Relaxed structures: WSe2

One point defect at a time was put into strained WSe2: W-on-Se antisite; W vacancy; Se interstitial. The perfect cell has 24 atoms. Its lattice was held, and the atoms relaxed.

WSe2 (P63/mmc), under +0.5% of biaxial strain in the (0001) plane, relaxed in rev-vdW-DF2 (VASP):
{"group": "P6_3/mmc", "cell": {"a": 3.297, "c": 13.105}, "sites": [["Se", "4f", "1/3", "2/3", 0.1211], ["W", "2d", "1/3", "2/3", 0.75]]}

A neutral W-on-Se antisite in WSe2 (P63/mmc), under +0.5% of biaxial strain in the (0001) plane, 24-atom cell, spin-polarized, relaxed in rev-vdW-DF2 (VASP):
{"group": "P3m1", "cell": {"a": 6.594, "c": 13.105}, "sites": [["Se", "1a", 0, 0, 0.6191], ["Se", "1c", "2/3", "1/3", 0.1162], ["Se", "1c", "2/3", "1/3", 0.3747], ["Se", "3d", 0.0001, 0.5, 0.6247], ["Se", "3d", 0.165, 0.33, 0.1163], ["Se", "3d", 0.1674, 0.3347, 0.3748], ["Se", "3d", 0.5021, 0.0041, 0.8831], ["W", "1a", 0, 0, 0.247], ["W", "1a", 0, 0, 0.8941], ["W", "1c", "2/3", "1/3", 0.7524], ["W", "3d", 0.1588, 0.3176, 0.7548], ["W", "3d", 0.5004, 0.0008, 0.245]]}

A neutral W vacancy in WSe2 (P63/mmc), under +0.5% of biaxial strain in the (0001) plane, 24-atom cell, spin-polarized, relaxed in rev-vdW-DF2 (VASP):
{"group": "P-6m2", "cell": {"a": 6.594, "c": 13.105}, "sites": [["Se", "2g", 0, 0, 0.1288], ["Se", "2h", "1/3", "2/3", 0.3749], ["Se", "6n", 0, 0.5, 0.1291], ["Se", "6n", 0.3288, 0.1644, 0.3722], ["W", "1c", "1/3", "2/3", 0], ["W", "3j", 0.3335, 0.1667, 0], ["W", "3k", 0.505, 0.0099, 0.5]]}

A neutral Se interstitial in WSe2 (P63/mmc), under +0.5% of biaxial strain in the (0001) plane, 24-atom cell, relaxed in rev-vdW-DF2 (VASP):
{"group": "P-3m1", "cell": {"a": 6.594, "c": 13.105}, "sites": [["Se", "1b", 0, 0, 0.5], ["Se", "2d", "1/3", "2/3", 0.1023], ["Se", "2d", "1/3", "2/3", 0.3621], ["Se", "6i", 0.1649, 0.3298, 0.8982], ["Se", "6i", 0.1697, 0.3395, 0.6449], ["W", "2d", "1/3", "2/3", 0.7755], ["W", "6i", 0.1681, 0.3362, 0.2304]]}
